Relaxed structures: Pt5In2

One point defect at a time was put into Pt5In2: In-on-Pt antisite (site 1 of 3); O interstitial. The perfect cell has 28 atoms. Its lattice was held, and the atoms relaxed.

A neutral In-on-Pt antisite (site 1 of 3) in Pt5In2 (Cccm), 28-atom cell, relaxed in r2SCAN:
{"group": "C222", "cell": {"a": 6.85, "b": 12.259, "c": 11.386}, "sites": [["In", "2d", 0, 0, 0.5], ["In", "8l", 0.1794, 0.3949, 0.6342], ["In", "8l", 0.1912, 0.3988, 0.1242], ["Pt", "2a", 0, 0, 0], ["Pt", "4g", 0, 0.2318, 0], ["Pt", "4h", 0, 0.2347, 0.5], ["Pt", "4i", 0, 0, 0.2507], ["Pt", "8l", 0.0093, 0.231, 0.2482], ["Pt", "8l", 0.218, 0.3773, 0.8754], ["Pt", "8l", 0.2222, 0.3811, 0.3806]]}

A neutral In-on-Pt antisite (site 1 of 3) in Pt5In2 (Cccm), 28-atom cell, relaxed in PBEsol:
{"group": "C222", "cell": {"a": 6.813, "b": 12.2, "c": 11.317}, "sites": [["In", "2d", 0, 0, 0.5], ["In", "8l", 0.1799, 0.395, 0.6337], ["In", "8l", 0.1899, 0.3991, 0.1243], ["Pt", "2a", 0, 0, 0], ["Pt", "4g", 0, 0.2312, 0], ["Pt", "4h", 0, 0.2337, 0.5], ["Pt", "4i", 0, 0, 0.2501], ["Pt", "8l", 0.0088, 0.2302, 0.2484], ["Pt", "8l", 0.219, 0.3765, 0.8755], ["Pt", "8l", 0.2219, 0.3804, 0.3799]]}

A neutral O interstitial in Pt5In2 (Cccm), 28-atom cell, relaxed in r2SCAN:
29
Lattice="-6.8498 0 0 3.4249 6.1294 0 0 0 -11.3863" pbc="T T T"
Pt 0.026 2.856 -9.981
Pt -3.481 3.267 -9.981
Pt 3.41 6.126 -9.983
In -2.122 1.276 -8.57
Pt -4.937 1.459 -8.57
Pt 1.483 4.665 -8.57
In -1.333 4.847 -8.57
Pt 0.026 2.856 -7.159
Pt -3.481 3.267 -7.159
Pt 3.41 6.126 -7.157
Pt -1.918 1.537 -5.752
Pt -1.537 4.586 -5.752
In -4.719 1.187 -5.736
In 1.264 4.936 -5.736
Pt 0.044 2.9 -4.327
Pt -3.498 3.224 -4.327
Pt 3.41 6.126 -4.343
In -1.904 1.447 -2.878
Pt -5.049 1.515 -2.876
Pt 1.594 4.609 -2.876
In -1.55 4.676 -2.878
O -0.015 6.126 -2.873
Pt 0.043 2.9 -1.427
Pt -3.498 3.224 -1.427
Pt 3.41 6.126 -1.411
In -4.719 1.188 -0.018
Pt -1.917 1.537 -0.002
Pt -1.537 4.587 -0.002
In 1.264 4.936 -0.018
